SbFeO2F2 (C2/c)

The starting structure is Crystallography Open Database 4345788.

Method
VASP relaxed the atoms and the lattice in PBE+U, with PBE PAW potentials (O, F, Fe_pv, Sb), a 520 eV cutoff, Gaussian smearing of 0.05 eV, U = 5.3 eV on Fe d and 5×5×4 k-points along the computed cell's own vectors. r2SCAN was run once at that geometry, with no U, from the same starting spins. The spins are collinear and spin–orbit coupling is left out, so no moment has an orbital part. An atom's moment is the part within a sphere round it, so the atoms' moments needn't add up to the cell's. In a test, such moments on V to Ni lay typically 0.2 to 0.4 μB from measured ordered moments. In a test, a search of spin orders like the one below ended with antiparallel spins for three in four known antiferromagnets, and with parallel ones for seven in eight ferromagnets.

Computing times, on virtual CPUs of a shared server
Method | k-points | Work | Runs | Total CPU time
PBE+U (VASP) | 5×5×4 | 1 cell of 12 atoms, relaxed | 7 | 3.4 h
r2SCAN (VASP) | 5×5×4 | 1 cell of 12 atoms, fixed geometry | 1 | 77 min
A total includes any relaxation, mostly from another method's geometry, and further runs for band edges, spin states, other properties or references, whose cells and meshes can differ.

The PBE+U formation energy is against the pure elements, each relaxed by the same method but with no U on Fe. It includes the fitted corrections of Wang et al. (2021) that the Materials Project uses: −0.687 eV for each O, −0.462 eV for each F and −2.256 eV for each Fe. In a test on known compounds, such values lay typically 0.05 eV per atom from measured enthalpies, and over 0.18 in one case of ten. It doesn't show whether the crystal is stable against other compounds.

Results
Property | Method and value
Net spin moment of the 12-atom cell | PBE+U gives 0.00 μB, r2SCAN gives 0.00 μB
Formation energy | PBE+U gives −2.197 eV/atom
Volume | PBE+U gives 13.92 Å³ per atom

In PBE+U the state given has antiparallel spins that cancel, and a gap at the computed k-points. Its spins started with sizes of 5 μB on Fe. The crystal was first relaxed from a start with parallel spins, and two other patterns of signs were then tried at that geometry. The lower lay 56 meV per atom of Fe below the first state, so it was relaxed in its turn and is the one given. The first had parallel spins, with a net moment of 10.00 μB for this cell. An order that wasn't tried may lie lower. The relaxation kept the symmetry of the atoms and their starting spins. Any distortions of under 0.02 Å were then averaged out.

Structure
The crystal is monoclinic (C2/c). Its 12-atom cell in JSON:
{"lattice_angstrom": [[6.0006, -2.542, 0.0335], [6.0006, 2.542, 0.0335], [-1.3006, 0.0, 5.4679]], "species": ["O", "O", "O", "O", "F", "F", "F", "F", "Fe", "Fe", "Sb", "Sb"], "fractional": [[0.0082, 0.1881, 0.4687], [0.8119, 0.9918, 0.0313], [0.9918, 0.8119, 0.5313], [0.1881, 0.0082, 0.9687], [0.6623, 0.7307, 0.6945], [0.2693, 0.3377, 0.8055], [0.3377, 0.2693, 0.3055], [0.7307, 0.6623, 0.1945], [0.0, 0.5, 0.5], [0.5, 0.0, 0.0], [0.8212, 0.1788, 0.75], [0.1788, 0.8212, 0.25]]}

Spin moments in μB, in the same order of atoms:
PBE+U: 0.09 −0.09 0.09 −0.09 0.00 0.00 0.00 0.00 4.36 −4.36 0.00 0.00
r2SCAN: 0.11 −0.11 0.11 −0.11 0.01 −0.01 0.01 −0.01 4.19 −4.19 0.00 0.00